Relaxed structures: Ge10SiC

One point defect at a time was put into Ge10SiC: Ge vacancy (site 4 of 10); Ge vacancy (site 8 of 10); Si interstitial. The perfect cell has 36 atoms. Its lattice was held, and the atoms relaxed.

A neutral Ge vacancy (site 4 of 10) in Ge10SiC (Cm), 36-atom cell, relaxed in r2SCAN (doubtful: the result may have an error that comes from the set-up or the analysis):
35
Lattice="-7.1941 -5.7833 0.013 7.1941 -5.7833 -0.013 -2.5525 0 8.8916" pbc="T T T"
Ge 4.314 -7.615 0.222
Ge -2.922 -5.783 0.213
Ge 4.314 -3.952 0.222
Ge 0.771 -5.783 0.667
Ge 0.889 -9.611 0.82
Ge 0.889 -1.955 0.82
Ge 0.613 -7.658 2.222
Ge 0.613 -3.908 2.222
Ge -6.503 -5.783 2.257
Si -2.719 -9.713 2.618
Si -2.686 -5.783 2.586
Si -2.719 -1.853 2.618
Ge -1.584 -7.742 3.296
Ge -1.584 -3.824 3.296
Ge 5.736 -5.783 3.352
Ge 2.429 -7.253 3.858
Ge -4.683 -5.783 3.886
Ge 2.429 -4.314 3.858
Ge -4.788 -7.92 5.3
Ge -4.788 -3.646 5.3
Ge -1.451 -7.672 5.744
Ge -1.451 -3.894 5.744
Ge -8.451 -5.783 5.866
Ge 0.109 -5.783 5.983
Ge 0.084 -9.543 6.231
Ge 0.084 -2.024 6.231
C -3.28 -7.796 6.668
C -3.28 -3.771 6.668
C 4.374 -5.783 7.011
Ge -3.43 -5.783 7.72
Ge -3.316 -9.747 7.81
Ge -3.316 -1.819 7.81
Ge 0.381 -5.783 8.402
Ge -6.719 -7.765 8.609
Ge -6.719 -3.802 8.609

A neutral Ge vacancy (site 4 of 10) in Ge10SiC (Cm), 36-atom cell, relaxed in PBEsol (doubtful: the result may have an error that comes from the set-up or the analysis):
35
Lattice="-7.176 -5.7821 0.0187 7.176 -5.7821 -0.0187 -2.5531 0 8.8784" pbc="T T T"
Ge 4.309 -7.593 0.211
Ge -2.909 -5.782 0.195
Ge 4.309 -3.971 0.211
Ge 0.754 -5.782 0.675
Ge 0.879 -9.604 0.823
Ge 0.879 -1.96 0.823
Ge 0.619 -7.654 2.242
Ge 0.619 -3.91 2.242
Ge -6.49 -5.782 2.262
Si -2.746 -9.713 2.617
Si -2.682 -5.782 2.569
Si -2.746 -1.851 2.617
Ge -1.592 -7.747 3.291
Ge 5.708 -5.782 3.343
Ge -1.592 -3.817 3.291
Ge 2.416 -7.211 3.904
Ge -4.668 -5.782 3.893
Ge 2.416 -4.353 3.904
Ge -4.764 -7.922 5.293
Ge -4.764 -3.642 5.293
Ge -1.46 -7.648 5.744
Ge -1.46 -3.916 5.744
Ge -8.439 -5.782 5.865
Ge 0.183 -5.782 5.902
Ge 0.084 -9.53 6.207
Ge 0.084 -2.034 6.207
C -3.274 -7.786 6.67
C -3.274 -3.778 6.67
C 4.362 -5.782 7.005
Ge -3.424 -5.782 7.682
Ge -3.308 -9.738 7.783
Ge -3.308 -1.827 7.783
Ge 0.341 -5.782 8.349
Ge -6.711 -7.775 8.6
Ge -6.711 -3.789 8.6

A neutral Ge vacancy (site 8 of 10) in Ge10SiC (Cm), 36-atom cell, relaxed in r2SCAN:
35
Lattice="-7.1941 -5.7833 0.013 7.1941 -5.7833 -0.013 -2.5525 0 8.8916" pbc="T T T"
Ge 4.12 -7.39 0.119
Ge 4.12 -4.176 0.119
Ge -2.876 -5.783 0.231
Ge 1.137 -5.783 0.517
Ge 0.834 -9.64 0.755
Ge 0.834 -1.926 0.755
Ge 0.698 -7.64 2.132
Ge 0.698 -3.926 2.132
Ge -6.543 -5.783 2.239
Si -2.672 -9.676 2.546
Si -2.672 -1.89 2.546
Si -2.637 -5.783 2.585
Ge -1.471 -7.697 3.285
Ge 5.686 -5.783 3.314
Ge -1.471 -3.87 3.285
Ge 2.494 -7.684 3.826
Ge -4.677 -5.783 3.819
Ge 2.494 -3.883 3.826
Ge -4.792 -7.715 5.309
Ge -4.792 -3.852 5.309
Ge 2.38 -5.783 5.417
Ge -1.378 -7.663 5.803
Ge -8.579 -5.783 5.771
Ge -1.378 -3.904 5.803
Ge 0.056 -9.628 6.252
Ge 0.056 -1.939 6.252
C -3.258 -7.73 6.674
C 3.983 -5.783 6.682
C -3.258 -3.836 6.674
Ge 0.102 -5.783 6.826
Ge -3.416 -9.671 7.808
Ge -3.346 -5.783 7.78
Ge -3.416 -1.895 7.808
Ge -6.726 -7.794 8.617
Ge -6.726 -3.772 8.617

A neutral Ge vacancy (site 8 of 10) in Ge10SiC (Cm), 36-atom cell, relaxed in PBEsol:
35
Lattice="-7.176 -5.7821 0.0187 7.176 -5.7821 -0.0187 -2.5531 0 8.8784" pbc="T T T"
Ge 4.051 -7.302 0.082
Ge 4.051 -4.262 0.082
Ge -2.847 -5.782 0.222
Ge 1.243 -5.782 0.516
Ge 0.815 -9.637 0.754
Ge 0.815 -1.927 0.754
Ge 0.689 -7.628 2.134
Ge 0.689 -3.937 2.134
Ge -6.539 -5.782 2.253
Si -2.674 -9.674 2.511
Si -2.674 -1.89 2.511
Si -2.631 -5.782 2.577
Ge -1.478 -7.705 3.284
Ge 5.651 -5.782 3.309
Ge -1.478 -3.859 3.284
Ge 2.494 -7.69 3.813
Ge -4.665 -5.782 3.818
Ge 2.494 -3.874 3.813
Ge -4.774 -7.71 5.323
Ge -4.774 -3.854 5.323
Ge 2.373 -5.782 5.4
Ge -1.388 -7.661 5.799
Ge -8.576 -5.782 5.781
Ge -1.388 -3.903 5.799
Ge 0.057 -9.624 6.25
Ge 0.057 -1.941 6.25
C -3.249 -7.731 6.681
C 3.961 -5.782 6.672
C -3.249 -3.833 6.681
Ge 0.124 -5.782 6.801
Ge -3.431 -9.674 7.784
Ge -3.293 -5.782 7.772
Ge -3.431 -1.89 7.784
Ge -6.709 -7.804 8.629
Ge -6.709 -3.76 8.629

A neutral Si interstitial in Ge10SiC (Cm), 36-atom cell, relaxed in r2SCAN:
37
Lattice="-7.1941 -5.7833 0.013 7.1941 -5.7833 -0.013 -2.5525 0 8.8916" pbc="T T T"
Ge 4.264 -3.865 0.247
Ge -2.964 -5.853 0.303
Si 4.291 -7.828 0.439
Ge 0.752 -9.626 0.82
Ge 0.816 -5.873 0.842
Ge 0.774 -2.066 0.959
Ge -6.622 -5.805 2.279
Ge 0.681 -7.753 2.392
Ge 0.612 -3.98 2.373
Si -2.678 -9.628 2.625
Si -2.695 -5.826 2.659
Si -2.671 -1.967 2.754
Ge -1.529 -7.729 3.386
Ge 5.625 -5.77 3.364
Ge -1.559 -3.925 3.433
Ge -4.764 -5.792 3.854
Ge 2.478 -3.825 3.863
Ge 2.541 -7.713 4.041
Ge -4.904 -7.684 5.371
Ge 2.397 -5.665 5.377
Ge -4.818 -3.947 5.412
Ge -1.405 -7.688 5.797
Ge -8.63 -5.642 5.812
Ge -1.431 -3.962 5.858
Ge -0.141 -1.906 6.333
Ge 0.052 -9.604 6.354
Ge 0.072 -5.803 6.358
C 3.939 -5.223 6.632
C -3.295 -7.634 6.711
C -3.284 -4.272 6.745
Ge -3.415 -9.325 7.784
Ge -3.423 -5.972 7.853
Ge -3.474 -2.876 8.129
Ge 3.684 -6.349 8.222
Ge -6.881 -7.759 8.685
Ge 0.472 -5.896 8.717
Ge -6.804 -3.877 8.734

A neutral Si interstitial in Ge10SiC (Cm), 36-atom cell, relaxed in PBEsol:
37
Lattice="-7.176 -5.7821 0.0187 7.176 -5.7821 -0.0187 -2.5531 0 8.8784" pbc="T T T"
Ge 4.272 -3.886 0.217
Ge -2.949 -5.863 0.296
Si 4.286 -7.868 0.438
Ge 0.726 -9.628 0.813
Ge 0.819 -5.884 0.839
Ge 0.767 -2.108 0.959
Ge -6.628 -5.823 2.26
Ge 0.686 -7.76 2.401
Ge 0.607 -4.01 2.392
Si -2.668 -9.632 2.599
Si -2.692 -5.829 2.648
Si -2.666 -1.978 2.751
Ge -1.531 -7.733 3.376
Ge 5.596 -5.775 3.358
Ge -1.565 -3.936 3.445
Ge -4.763 -5.785 3.833
Ge 2.487 -3.817 3.856
Ge 2.542 -7.709 4.049
Ge -4.899 -7.669 5.365
Ge 2.404 -5.655 5.379
Ge -4.806 -3.948 5.413
Ge -1.419 -7.679 5.783
Ge -8.626 -5.635 5.819
Ge -1.439 -3.959 5.869
Ge 0.046 -9.593 6.336
Ge 0.075 -5.804 6.339
Ge -0.149 -1.898 6.315
C 3.932 -5.199 6.625
C -3.294 -7.602 6.687
C -3.283 -4.254 6.745
Ge -3.404 -9.29 7.748
Ge -3.415 -5.953 7.838
Ge -3.465 -2.83 8.102
Ge 3.656 -6.271 8.264
Ge -6.87 -7.776 8.676
Ge 0.48 -5.926 8.7
Ge -6.81 -3.899 8.726
